Relaxed structures: PdSe2

The crystal structure of PdSe2 was changed from octahedral (1T) to C2/c, pyrite or trigonal prismatic (2H). The composition was held, and the atoms and the lattice relaxed within each structure's symmetry.

PdSe2 (P-3m1), relaxed in optPBE-vdW (VASP):
{"group": "P-3m1", "cell": {"a": 3.816, "c": 4.975}, "sites": [["Pd", "1b", 0, 0, 0.5], ["Se", "2d", "1/3", "2/3", 0.7647]]}

PdSe2 (P-3m1), relaxed in r2SCAN+rVV10 (VASP):
{"group": "P-3m1", "cell": {"a": 3.755, "c": 4.891}, "sites": [["Pd", "1b", 0, 0, 0.5], ["Se", "2d", "1/3", "2/3", 0.7653]]}

PdSe2 (P-3m1), relaxed in vdW-DF2 (SIESTA):
{"group": "P-3m1", "cell": {"a": 3.917, "c": 5.338}, "sites": [["Pd", "1b", 0, 0, 0.5], ["Se", "2d", "1/3", "2/3", 0.7595]]}

PdSe2 (C2/c), relaxed in r2SCAN+D3(BJ) (our DFT code):
{"group": "C2/c", "cell": {"a": 10.928, "b": 4.082, "c": 6.665, "beta": 124.8}, "sites": [["Pd", "4c", 0.25, 0.25, 0], ["Se", "8f", 0.1079, 0.1709, 0.5534]]}

PdSe2 (C2/c), relaxed in rVV10 (our DFT code):
{"group": "C2/c", "cell": {"a": 11.242, "b": 4.108, "c": 6.797, "beta": 124.58}, "sites": [["Pd", "4c", 0.25, 0.25, 0], ["Se", "8f", 0.1084, 0.1775, 0.5524]]}

PdSe2 (C2/c), relaxed in optPBE-vdW (VASP):
{"group": "C2/c", "cell": {"a": 11.175, "b": 4.126, "c": 6.777, "beta": 124.58}, "sites": [["Pd", "4c", 0.25, 0.25, 0], ["Se", "8f", 0.1089, 0.1749, 0.5533]]}

PdSe2 (C2/c), relaxed in HSE06+D3(BJ) (our DFT code):
{"group": "C2/c", "cell": {"a": 10.708, "b": 4.081, "c": 6.604, "beta": 125.44}, "sites": [["Pd", "4c", 0.25, 0.25, 0], ["Se", "8f", 0.1067, 0.1688, 0.552]]}

PdSe2 (Pa-3), relaxed in r2SCAN+D3(BJ) (our DFT code):
{"group": "Pa-3", "cell": {"a": 6.198}, "sites": [["Pd", "4a", 0, 0, 0], ["Se", "8c", 0.1111, 0.6111, 0.8889]]}

PdSe2 (Pa-3), relaxed in optPBE-vdW (VASP):
{"group": "Pa-3", "cell": {"a": 6.314}, "sites": [["Pd", "4a", 0, 0, 0], ["Se", "8c", 0.1123, 0.6123, 0.8877]]}

PdSe2 (Pa-3), relaxed in HSE06+D3(BJ) (our DFT code):
{"group": "Pa-3", "cell": {"a": 6.112}, "sites": [["Pd", "4a", 0, 0, 0], ["Se", "8c", 0.1114, 0.6114, 0.8886]]}

PdSe2 (P63/mmc), unstable to distortion according to a learned potential, relaxed in r2SCAN+D3(BJ) (our DFT code):
{"group": "P6_3/mmc", "cell": {"a": 3.637, "c": 10.909}, "sites": [["Pd", "2c", "1/3", "2/3", 0.25], ["Se", "4f", "1/3", "2/3", 0.6187]]}

PdSe2 (P63/mmc), unstable to distortion according to a learned potential, relaxed in optPBE-vdW (VASP):
{"group": "P6_3/mmc", "cell": {"a": 3.685, "c": 11.169}, "sites": [["Pd", "2c", "1/3", "2/3", 0.25], ["Se", "4f", "1/3", "2/3", 0.6178]]}

PdSe2 (P63/mmc), unstable to distortion according to a learned potential, relaxed in r2SCAN+rVV10 (VASP):
{"group": "P6_3/mmc", "cell": {"a": 3.639, "c": 10.973}, "sites": [["Pd", "2c", "1/3", "2/3", 0.25], ["Se", "4f", "1/3", "2/3", 0.6188]]}

PdSe2 (P63/mmc), unstable to distortion according to a learned potential, relaxed in vdW-DF2 (SIESTA):
{"group": "P6_3/mmc", "cell": {"a": 3.798, "c": 11.656}, "sites": [["Pd", "2c", "1/3", "2/3", 0.25], ["Se", "4f", "1/3", "2/3", 0.6159]]}
